Relaxed structures: Ti4NbNi3Ge4

One point defect at a time was put into Ti4NbNi3Ge4: Ni-on-Ti antisite (next to 5 Ge); Ni vacancy (3-fold site). The perfect cell has 24 atoms. Its lattice was held, and the atoms relaxed.

Ti4NbNi3Ge4 (Pm), relaxed in r2SCAN:
{"group": "Pm", "cell": {"a": 6.439, "b": 3.651, "c": 7.461, "beta": 91.62}, "sites": [["Ge", "1a", 0.244, 0, 0.6244], ["Ge", "1a", 0.7559, 0, 0.8498], ["Ge", "1b", 0.2422, 0.5, 0.1315], ["Ge", "1b", 0.7652, 0.5, 0.3919], ["Nb", "1b", 0.6352, 0.5, 0.0607], ["Ni", "1a", 0.3487, 0, 0.939], ["Ni", "1a", 0.8759, 0, 0.5599], ["Ni", "1b", 0.1391, 0.5, 0.4431], ["Ti", "1a", 0.4651, 0, 0.3296], ["Ti", "1a", 0.9572, 0, 0.1873], ["Ti", "1b", 0.0416, 0.5, 0.8093], ["Ti", "1b", 0.5298, 0.5, 0.6735]]}

Ti4NbNi3Ge4 (Pm), relaxed in PBEsol:
{"group": "Pm", "cell": {"a": 6.385, "b": 3.63, "c": 7.432, "beta": 91.63}, "sites": [["Ge", "1a", 0.2446, 0, 0.6252], ["Ge", "1a", 0.7559, 0, 0.8501], ["Ge", "1b", 0.2413, 0.5, 0.1311], ["Ge", "1b", 0.7643, 0.5, 0.3916], ["Nb", "1b", 0.6356, 0.5, 0.0612], ["Ni", "1a", 0.3508, 0, 0.9392], ["Ni", "1a", 0.8751, 0, 0.5596], ["Ni", "1b", 0.1401, 0.5, 0.443], ["Ti", "1a", 0.4637, 0, 0.3294], ["Ti", "1a", 0.9568, 0, 0.1863], ["Ti", "1b", 0.0408, 0.5, 0.8092], ["Ti", "1b", 0.5311, 0.5, 0.6741]]}

Ti4NbNi3Ge4 (Pm), relaxed in r2SCAN+rVV10:
{"group": "Pm", "cell": {"a": 6.419, "b": 3.64, "c": 7.443, "beta": 91.65}, "sites": [["Ge", "1a", 0.2441, 0, 0.6245], ["Ge", "1a", 0.7561, 0, 0.8496], ["Ge", "1b", 0.2419, 0.5, 0.1317], ["Ge", "1b", 0.7651, 0.5, 0.3919], ["Nb", "1b", 0.6351, 0.5, 0.0606], ["Ni", "1a", 0.3486, 0, 0.9391], ["Ni", "1a", 0.8759, 0, 0.5598], ["Ni", "1b", 0.1392, 0.5, 0.4431], ["Ti", "1a", 0.4648, 0, 0.3298], ["Ti", "1a", 0.9573, 0, 0.1871], ["Ti", "1b", 0.0418, 0.5, 0.8095], ["Ti", "1b", 0.53, 0.5, 0.6734]]}

A neutral Ni-on-Ti antisite (next to 5 Ge) in Ti4NbNi3Ge4 (Pm), 24-atom cell, relaxed in r2SCAN:
24
Lattice="0 -7.3021 0 6.4388 -3.651 -0.0914 -0.1055 3.651 7.4599" pbc="T T T"
Ni 4.197 -7.293 0.377
Ni 4.197 -3.66 0.377
Ge 1.628 -7.269 1.148
Ge 1.628 -3.684 1.148
Ti 6.176 -5.477 1.309
Ti 6.161 -9.128 1.368
Ti 3.004 -1.826 2.42
Ni 3.064 -5.477 2.454
Ge 4.775 -7.258 2.713
Ge 4.775 -3.695 2.713
Ni 0.687 -3.622 3.272
Ni 0.687 -0.029 3.272
Ni 5.429 -5.477 4.1
Ni 5.494 -1.826 4.057
Ge 1.482 -5.477 4.42
Ge 1.439 -1.826 4.516
Ti 3.356 -3.625 4.96
Ti 3.356 -0.026 4.96
Ti 0.203 -3.668 6.042
Ti 0.203 0.017 6.042
Ge 4.786 -5.477 6.436
Ge 4.793 -1.826 6.386
Nb 2.212 1.826 6.946
Nb 2.265 -1.826 6.987

A neutral Ni-on-Ti antisite (next to 5 Ge) in Ti4NbNi3Ge4 (Pm), 24-atom cell, relaxed in PBEsol:
24
Lattice="0 -7.26 0 6.3841 -3.63 -0.0914 -0.1049 3.63 7.4313" pbc="T T T"
Ni 4.152 -7.252 0.372
Ni 4.152 -3.638 0.372
Ge 1.616 -7.225 1.143
Ge 1.616 -3.665 1.143
Ti 6.134 -5.445 1.3
Ti 6.111 -9.075 1.361
Ni 3.01 -5.445 2.437
Ti 2.971 -1.815 2.41
Ge 4.729 -7.213 2.694
Ge 4.729 -3.677 2.694
Ni 0.687 -3.601 3.264
Ni 0.687 -0.029 3.264
Ni 5.436 -1.815 4.036
Ni 5.381 -5.445 4.082
Ge 1.472 -5.445 4.412
Ge 1.432 -1.815 4.505
Ti 3.338 -3.603 4.942
Ti 3.338 -0.027 4.942
Ti 0.205 -3.645 6.03
Ti 0.205 0.015 6.03
Ge 4.751 -5.445 6.41
Ge 4.761 -1.815 6.361
Nb 2.19 1.815 6.92
Nb 2.246 -1.815 6.956

A neutral Ni-on-Ti antisite (next to 5 Ge) in Ti4NbNi3Ge4 (Pm), 24-atom cell, relaxed in r2SCAN+rVV10:
24
Lattice="0 -7.2806 0 6.4183 -3.6403 -0.0925 -0.1067 3.6403 7.4423" pbc="T T T"
Ni 4.184 -7.271 0.375
Ni 4.184 -3.65 0.375
Ge 1.623 -7.247 1.147
Ge 1.623 -3.674 1.147
Ti 6.157 -5.46 1.303
Ti 6.14 -9.101 1.362
Ni 3.05 -5.46 2.446
Ti 2.993 -1.82 2.415
Ge 4.759 -7.236 2.704
Ge 4.759 -3.685 2.704
Ni 0.685 -3.611 3.266
Ni 0.685 -0.029 3.266
Ni 5.475 -1.82 4.045
Ni 5.41 -5.46 4.089
Ge 1.477 -5.46 4.41
Ge 1.434 -1.82 4.505
Ti 3.346 -3.616 4.946
Ti 3.346 -0.025 4.946
Ti 0.201 -3.657 6.03
Ti 0.201 0.016 6.03
Ge 4.771 -5.46 6.418
Ge 4.778 -1.82 6.368
Nb 2.203 1.82 6.931
Nb 2.257 -1.82 6.97

A neutral Ni vacancy (3-fold site) in Ti4NbNi3Ge4 (Pm), 24-atom cell, relaxed in r2SCAN:
23
Lattice="0 -7.3021 0 6.4388 -3.651 -0.0914 -0.1055 3.651 7.4599" pbc="T T T"
Ni 4.205 -3.651 0.383
Ge 1.475 -7.302 1.119
Ge 1.492 -3.651 1.05
Ti 6.111 -9.109 1.32
Ti 6.111 -5.495 1.32
Ti 2.924 -5.456 2.411
Ti 2.924 -1.846 2.411
Ge 4.787 -7.302 2.68
Ge 4.825 -3.651 2.73
Ni 0.763 -3.651 3.279
Ni 0.746 0 3.319
Ni 5.496 -5.501 4.048
Ni 5.496 -1.801 4.048
Ge 1.461 -5.471 4.563
Ge 1.461 -1.831 4.563
Ti 3.409 0 4.943
Ti 3.418 -3.651 4.955
Ti 0.211 -3.651 6.06
Ti 0.21 0 6.066
Ge 4.82 -5.468 6.362
Ge 4.82 -1.834 6.362
Nb 2.331 -1.867 7.018
Nb 2.331 1.867 7.018

A neutral Ni vacancy (3-fold site) in Ti4NbNi3Ge4 (Pm), 24-atom cell, relaxed in PBEsol:
23
Lattice="0 -7.26 0 6.3841 -3.63 -0.0914 -0.1049 3.63 7.4313" pbc="T T T"
Ni 4.148 -3.63 0.376
Ge 1.497 -3.63 1.04
Ge 1.469 -7.26 1.122
Ti 6.071 -9.057 1.32
Ti 6.071 -5.463 1.32
Ti 2.898 -5.423 2.399
Ti 2.898 -1.837 2.399
Ge 4.738 -7.26 2.649
Ge 4.783 -3.63 2.712
Ni 0.754 -3.63 3.258
Ni 0.743 0 3.31
Ni 5.436 -5.474 4.036
Ni 5.436 -1.786 4.036
Ge 1.45 -5.434 4.544
Ge 1.45 -1.826 4.544
Ti 3.39 -3.63 4.931
Ti 3.386 0 4.924
Ti 0.224 0 6.042
Ti 0.204 -3.63 6.051
Ge 4.78 -5.419 6.353
Ge 4.78 -1.841 6.353
Nb 2.302 -1.868 6.984
Nb 2.302 1.868 6.984

A neutral Ni vacancy (3-fold site) in Ti4NbNi3Ge4 (Pm), 24-atom cell, relaxed in r2SCAN+rVV10:
23
Lattice="0 -7.2806 0 6.4183 -3.6403 -0.0925 -0.1067 3.6403 7.4423" pbc="T T T"
Ni 4.195 -3.64 0.378
Ge 1.486 -3.64 1.049
Ge 1.469 -7.281 1.119
Ti 6.09 -9.082 1.313
Ti 6.09 -5.48 1.313
Ti 2.912 -5.438 2.406
Ti 2.912 -1.842 2.406
Ge 4.768 -7.281 2.665
Ge 4.81 -3.64 2.721
Ni 0.759 -3.64 3.272
Ni 0.743 0 3.313
Ni 5.476 -5.487 4.036
Ni 5.476 -1.794 4.036
Ge 1.456 -5.454 4.553
Ge 1.456 -1.826 4.553
Ti 3.407 -3.64 4.94
Ti 3.399 0 4.929
Ti 0.209 -3.64 6.048
Ti 0.209 0 6.054
Ge 4.805 -5.449 6.345
Ge 4.805 -1.832 6.345
Nb 2.324 -1.863 7.004
Nb 2.324 1.863 7.004
